Relaxed structures: Cd2AsBr

In Cd2AsBr, every Cd atom was replaced by Ca, Cu, Zn or Hg. Each began in the structure of Cd2AsBr, and the atoms and the lattice relaxed within its symmetry.

Ca2AsBr (P3m1), held on the lattice of Cd2AsBr, relaxed in PBEsol (VASP):
{"group": "P3m1", "cell": {"a": 4.447, "c": 7.15}, "sites": [["As", "1a", 0, 0, 0.3831], ["Br", "1b", "1/3", "2/3", 0.8726], ["Ca", "1a", 0, 0, 0.0223], ["Ca", "1b", "1/3", "2/3", 0.4737]]}
